Mo3Fe3GaGe (Pm)

This crystal was modelled from Mo3Fe3SnGe (Pm; itself made from Mn3Sn by substitution) by replacing Sn by Ga.

Method
We optimised the atoms and lattice with plane-wave PBE in GPAW, keeping the symmetry. We then ran r2SCAN (VASP) on the result.

Computing times, on virtual CPUs of a shared server
Method | k-points | One run
PBE (GPAW) | 7×8×7 | 5.3 min on 8 CPUs
r2SCAN (VASP) | 7×8×7 | not given
One run is the wall time to compute the 8-atom cell from scratch, at fixed geometry with those k-points, plus any analysis of its bands, orbitals and charges, which differs between methods.

The density of states is a broadened average over interpolated bands, and can be 20% or more from the value at the Fermi level itself. The spins were started parallel, and another order may lie lower.

Structure
The crystal is monoclinic (Pm). Its primitive cell in POSCAR format:
Mo3Fe3GaGe
1.0
5.4666 0 -0.0362
0 4.3981 0
-2.7644 0 4.6586
Fe Ge Mo Ga
3 1 3 1
Direct
0.8478 0 0.6752
0.3089 0 0.1602
0.1791 0.5 0.3273
0.6621 0.5 0.3383
0.8332 0 0.1632
0.1632 0.5 0.838
0.6746 0.5 0.8413
0.3312 0 0.6565

Properties
Property | Method and value
Formation energy (eV/atom) | PBE gives 0.013
Spin moment per atom (μB) | PBE gives 0.78, r2SCAN gives 0.88
Volume per atom (Å³) | PBE gives 13.95
Density of states at E_F (states/eV per atom) | PBE gives 0.70, r2SCAN gives 0.49

It has no band gap in PBE, and the states at the Fermi level are mainly Fe d and Mo d. The machine-learned potential SevenNet-l3i5 has no result, as it relaxes the parent to another structure.